Mg2CuNiGe2 (Ibam)

The starting structure is a calculated one from the Alexandria database (agm004754733).

Method
We optimised the atoms and lattice with plane-wave r2SCAN in our DFT code, keeping the symmetry. We then ran the hybrid HSE06 (our DFT code) on the result. For comparison we relaxed it with PBEsol (our DFT code) and the machine-learned potential MACE-MPA-0.

Computing times, on virtual CPUs of a shared AMD EPYC server
Method | k-points | One run
r2SCAN (our DFT code) | 6×6×6 | 92 s on 1 CPU
r2SCAN (VASP) | 6×6×6 | not given
PBEsol (our DFT code) | 6×6×6 | 58 s on 1 CPU
OFR2 (VASP) | 6×6×6 | not given
r2SCAN+rVV10 (our DFT code) | 6×6×6 | 55 s on 1 CPU
HSE06 (our DFT code) | 6×6×6 | 2 min on 8 CPUs
MACE-MPA-0 | n/a | under 1 s on 1 CPU
One run is the wall time to compute the 12-atom cell from scratch, at fixed geometry with those k-points, plus any analysis of its bands, orbitals and charges, which differs between methods.

The properties listed below are for a state with no moment on Ni. HSE06 tends to make a metal's bands too wide and its moments too large, so a GGA is often nearer to measurement. The density of states is a broadened average over interpolated bands, and can be 20% or more from the value at the Fermi level itself.

Structure
data_Mg2CuNiGe2
_symmetry_space_group_name_H-M 'Ibam'
_symmetry_Int_Tables_number 72
_cell_length_a 5.569
_cell_length_b 12.337
_cell_length_c 5.572
_cell_angle_alpha 90
_cell_angle_beta 90
_cell_angle_gamma 90
loop_
_atom_site_label
_atom_site_fract_x
_atom_site_fract_y
_atom_site_fract_z
Mg1 0.2546 0.1601 0
Ni1 0 0 0.25
Cu1 0 0.5 0.25
Ge1 0.2633 0.3824 0

Properties
Property | r2SCAN | HSE06 | PBEsol | MACE-MPA-0
Formation energy (eV/atom) | −0.258 | n/a | −0.288 | −0.266
Volume per atom (Å³) | 15.95 | n/a | 15.84 | 16.35
Bulk modulus (GPa) | n/a | n/a | 86 | 75
Density of states within 0.4 eV of E_F (states/eV per atom) | 0.43 | 0.34 | 0.44 | n/a
Highest phonon at Γ (cm⁻¹) | n/a | n/a | 263 | 245

It has no band gap in r2SCAN, and the states at the Fermi level are mainly Ge p and Ni d. It has none in HSE06 either.

Stability
At 0 K, PBEsol finds no imaginary vibration at the zone centre.